Crystal record: PtCu3Al4 (Im-3m)

This crystal was built from PtNi3Al4 (Im-3m; itself made from NiAl by substitution) by replacing Ni by Cu.

The geometry is from r2SCAN (our DFT code, 500 eV cutoff) under symmetry constraints. Values from the hybrid HSE06 (our DFT code), the machine-learned potential MACE-MPA-0 and LDA (Quantum ESPRESSO) follow a separate relaxation.

Computing times, on virtual CPUs of a shared AMD EPYC server
Method | k-points | One run
r2SCAN (our DFT code) | 9×9×9 | 32 s on 1 CPU
LDA (Quantum ESPRESSO) | 9×9×9 | not given
LAK (VASP) | 9×9×9 | not given
OFR2 (VASP) | 9×9×9 | not given
HISS (our DFT code) | 7×7×7 | 47 s on 4 CPUs
HSE06 (our DFT code) | 7×7×7 | 41 s on 4 CPUs
MACE-MPA-0 | n/a | 1.4 s on 1 CPU
One run is the wall time to compute the 8-atom cell from scratch, at fixed geometry with those k-points, plus any analysis of its bands, orbitals and charges, which differs between methods.

r2SCAN: This metal's shear constants change too much with the k-mesh or smearing to give. HSE06 tends to make a metal's bands too wide and its moments too large, so a GGA is often nearer to measurement. The density of states is a broadened average over interpolated bands, and can be 20% or more from the value at the Fermi level itself.

The crystal is cubic (Im-3m). Its primitive cell in POSCAR format:
PtCu3Al4
1.0
-2.9866 2.9866 2.9866
2.9866 -2.9866 2.9866
2.9866 2.9866 -2.9866
Al Cu Pt
4 3 1
Direct
0 0 0.5
0.5 0 0
0 0.5 0
0.5 0.5 0.5
0.5 0.5 0
0 0.5 0.5
0.5 0 0.5
0 0 0

Formation energy (eV/atom): r2SCAN gives −0.429, HSE06 gives −0.455, MACE-MPA-0 gives −0.374, LDA gives −0.408
Volume per atom (Å³): r2SCAN gives 13.32, HSE06 gives 13.50, MACE-MPA-0 gives 13.58, LDA gives 12.88
Bulk modulus (GPa): r2SCAN gives 155, HSE06 gives 144
Density of states at E_F (states/eV per atom): r2SCAN gives 0.19, HSE06 gives 0.17, LDA gives 0.20
Highest phonon at Γ (cm⁻¹): HSE06 gives 329, MACE-MPA-0 gives 308

It has no band gap in r2SCAN. It has none in HISS or HSE06 either.

At 0 K, PBEsol in our DFT code finds no imaginary vibration at the zone centre, though MACE-MPA-0 finds it unstable against strain.